TaNb2Co3Ge2Si (Amm2)

TaNb2Co3Ge2Si was built from Ti3Co3Ge2Si (P-62m; itself made from TiCoGe by substitution) by replacing Ti by Nb, then replacing 33.3% of the Nb by Ta in an ordered pattern.

VASP relaxed the cell in PBEsol, with PBE PAW potentials (Si, Co, Ge_d, Nb_sv, Ta_pv), a 500 eV cutoff, Gaussian smearing of 0.1 eV. A copy was also relaxed with the machine-learned potential SevenNet-l3i5.

Computing times, on virtual CPUs of a shared server
Method | k-points | One run
PBEsol (VASP) | 6×6×8 | 3.7 min on 6 CPUs
SevenNet-l3i5 | n/a | under 1 s on 1 CPU
One run is the wall time to compute the 9-atom cell from scratch, at fixed geometry with those k-points, plus any analysis of its bands, orbitals and charges, which differs between methods.

The density of states is a broadened average over interpolated bands, and can be 20% or more from the value at the Fermi level itself. The spins were started parallel, and another order may lie lower. A review of the runs doubts the density of states, as the average over energy may be far from the value at the Fermi level itself, and can even change the other way.

Formation energy (eV/atom): PBEsol gives −0.536, SevenNet-l3i5 gives −0.501
Spin moment per atom (μB): PBEsol gives 0.14
Volume per atom (Å³): PBEsol gives 13.53, SevenNet-l3i5 gives 14.05
Bulk modulus (GPa): SevenNet-l3i5 gives 205
Density of states within 0.4 eV of E_F (states/eV per atom): PBEsol gives 0.81

It has no band gap in PBEsol, and the states at the Fermi level are mainly Co d and Nb d.

At 0 K, SevenNet-l3i5 finds no imaginary vibration in a supercell of 72 atoms.

The crystal is orthorhombic (Amm2). Its primitive cell in fractional coordinates:
a, b, c = 6.185, 6.197, 3.665 Å; α, β, γ = 90°, 90°, 119.93°
Si 0.0028 0 0.5
Ta 0.5857 0 0.5
Nb 0.4149 0.4153 0.5
Nb 0.9996 0.5847 0.5
Co 0.2412 0 0
Co 0.7609 0.7644 0
Co 0.9966 0.2356 0
Ge 0.3314 0.6645 0
Ge 0.6669 0.3355 0